V2Ir3Ag (P4/mmm)

V2Ir3Ag was derived from V2Ir3Zn (P4/mmm) by replacing Zn by Ag.

How was it computed?
Structure relaxed by r2SCAN in the program VASP. Relaxed separately: PBEsol (VASP) and the machine-learned potential PET-OMAD-S.

Computing times, on virtual CPUs of a shared Intel Xeon server
Method | k-points | One run
r2SCAN (VASP) | 13×13×3 | 2.7 min on 2 CPUs
PBEsol (VASP) | 13×13×3 | 67 s on 1 CPU
PET-OMAD-S | n/a | under 1 s on 1 CPU
One run is the wall time to compute the 6-atom cell from scratch, at fixed geometry with those k-points, plus any analysis of its bands, orbitals and charges, which differs between methods.

The density of states is a broadened average over interpolated bands, and can be 20% or more from the value at the Fermi level itself.

Where are the atoms?
The crystal is tetragonal (P4/mmm). Its primitive cell in JSON:
{"lattice_angstrom": [[2.8104, 0.0, 0.0], [0.0, 2.8104, 0.0], [0.0, 0.0, 11.0291]], "species": ["V", "V", "Ag", "Ir", "Ir", "Ir"], "fractional": [[0.0, 0.0, 0.1639], [0.0, 0.0, 0.8361], [0.0, 0.0, 0.5], [0.5, 0.5, 0.0], [0.5, 0.5, 0.3055], [0.5, 0.5, 0.6945]]}

What is known of its stability?
At 0 K, PET-OMAD-S finds no imaginary vibration at the zone centre.

What does the calculation predict?
Method | Formation energy (eV/atom) | Volume per atom (Å³) | Bulk modulus (GPa) | Density of states at E_F (states/eV per atom)
r2SCAN | −0.300 | 14.52 | n/a | 1.01
PBEsol | −0.250 | 14.15 | n/a | 1.07
PET-OMAD-S | −0.248 | 14.04 | 235 | n/a

It has no band gap in r2SCAN, and the states at the Fermi level are mainly V d and Ir d.